Computed properties of YPdCd (F-43m)

This crystal was derived from YPdBi (F-43m) by replacing Bi by Cd.

PBE: plane-wave DFT (VASP), gave the structure
PET-MAD-S 1.6: machine-learned potential, relaxed for itself
r2SCAN: meta-GGA DFT (VASP), relaxed for itself
LDA: plane-wave DFT (GPAW), relaxed for itself

Computing times, on virtual CPUs of a shared server
Method | k-points | One run
PBE (VASP) | 9×9×9 | not given
LDA (GPAW) | 9×9×9 | 32 s on 2 CPUs
r2SCAN (VASP) | 9×9×9 | not given
PET-MAD-S 1.6 | n/a | 1.1 s on 1 CPU
One run is the wall time to compute the 3-atom cell from scratch, at fixed geometry with those k-points, plus any analysis of its bands, orbitals and charges, which differs between methods.

The density of states is a broadened average over interpolated bands, and can be 20% or more from the value at the Fermi level itself. The orbitals' densities at the program's own Fermi level add up to more than the PBE density of states. Two such values in three are over 10% too low, and some by half. The Fermi velocity is from interpolated bands, which at times puts it 10 to 20% too low.

Property | PBE | PET-MAD-S 1.6 | r2SCAN | LDA
Formation energy (eV/atom) | −0.561 | −0.564 | n/a | −0.565
Volume per atom (Å³) | 24.79 | 24.38 | 24.30 | 22.64
Bulk modulus (GPa) | 69 | 66 | 76 | n/a
Density of states at E_F (states/eV per atom) | 0.58 | n/a | 0.55 | 0.56
Shear modulus (GPa) | 18 | 10 | 19 | n/a
Debye temperature from elasticity (K) | 189 | 142 | 192 | n/a
Highest phonon at Γ (cm⁻¹) | 142 | 145 | 147 | n/a
Mean Fermi velocity (10⁵ m/s) | 5.2 | n/a | 5.5 | 5.2

It has no band gap in PBE.

At 0 K, PBE finds no imaginary vibration at the zone centre.

The crystal is cubic (F-43m). Its primitive cell in POSCAR format:
YPdCd
1.0
0 3.3379 3.3379
3.3379 0 3.3379
3.3379 3.3379 0
Y Pd Cd
1 1 1
Direct
0.5 0.5 0.5
0.75 0.75 0.75
0 0 0